Relaxed structures: CoNi3GeSi3

One point defect at a time was put into CoNi3GeSi3: Ge-on-Ni antisite (next to 2 Co, 2 Ge, 2 Ni and 4 Si); Ge vacancy. The perfect cell has 32 atoms. Its lattice was held, and the atoms relaxed.

CoNi3GeSi3 (Pm), relaxed in PBEsol:
{"group": "Pm", "cell": {"a": 5.184, "b": 3.27, "c": 5.678, "beta": 90.11}, "sites": [["Co", "1b", 0.4949, 0.5, 0.6877], ["Ge", "1b", 0.319, 0.5, 0.0784], ["Ni", "1a", 0.5135, 0, 0.3161], ["Ni", "1a", 0.9973, 0, 0.1936], ["Ni", "1b", 0.9881, 0.5, 0.8051], ["Si", "1a", 0.1916, 0, 0.5823], ["Si", "1a", 0.6805, 0, 0.9125], ["Si", "1b", 0.8152, 0.5, 0.4243]]}

A neutral Ge-on-Ni antisite (next to 2 Co, 2 Ge, 2 Ni and 4 Si) in CoNi3GeSi3 (Pm), 32-atom cell, relaxed in PBEsol:
32
Lattice="-5.1787 0 5.6725 5.1895 0 5.6825 -5.1841 6.5394 -0.005" pbc="T T T"
Co -2.631 1.608 1.786
Co -2.611 5.054 1.814
Si 0.793 0 2.245
Si -4.119 3.302 2.358
Si -0.829 4.748 3.221
Si -0.963 1.636 3.27
Si -6.147 4.904 3.265
Ge 2.716 0 3.803
Ni -2.534 0 3.868
Ni -2.505 3.264 3.891
Ni -0.002 0 4.536
Ni -0.018 3.212 4.616
Ni -5.202 3.328 4.611
Ge -3.556 1.622 5.202
Ge 1.664 1.697 5.302
Ge -3.52 4.842 5.297
Si -1.623 0 6.089
Si -1.702 3.214 6.215
Si -6.886 3.325 6.21
Si 3.638 0 6.338
Ni -5.261 1.735 6.747
Ni -0.067 1.648 6.78
Ni -0.077 4.805 6.752
Ni -5.252 4.892 6.775
Co -2.605 1.485 7.491
Co -2.625 4.931 7.464
Si -4.114 3.238 8.036
Si 0.95 0 8.069
Si -0.823 1.792 8.898
Ni -2.499 3.275 9.568
Ni -0.077 0 10.225
Ge -3.55 4.917 10.879

A neutral Ge vacancy in CoNi3GeSi3 (Pm), 32-atom cell, relaxed in PBEsol:
31
Lattice="-5.1787 0 5.6725 5.1895 0 5.6825 -5.1841 6.5394 -0.005" pbc="T T T"
Co -2.562 1.635 1.818
Co -2.615 4.877 1.753
Si -4.169 3.24 2.323
Si 0.998 0.004 2.421
Si -0.919 1.635 3.335
Si -6.18 4.889 3.275
Si -0.995 4.92 3.28
Ni -2.535 0.004 3.898
Ni 2.683 0.108 3.912
Ni -2.535 3.265 3.898
Ni -5.193 3.278 4.559
Ni -0.009 3.311 4.575
Ni -5.193 6.498 4.57
Ge -3.539 1.635 5.247
Ge -3.516 4.957 5.206
Si 3.463 0.09 6.123
Si -6.905 3.18 6.113
Si -1.641 3.276 6.17
Si -6.825 6.533 6.165
Ni -5.236 1.635 6.811
Ni -0.018 1.635 6.753
Ni -5.244 4.871 6.789
Ni -0.059 4.938 6.794
Co -2.609 4.932 7.431
Co -2.626 1.635 7.45
Si 1.021 0.029 8.006
Si -4.181 3.266 8.094
Si -0.913 1.635 8.894
Ni -2.496 3.161 9.584
Ni -5.187 6.531 10.237
Ge -3.511 4.852 10.883
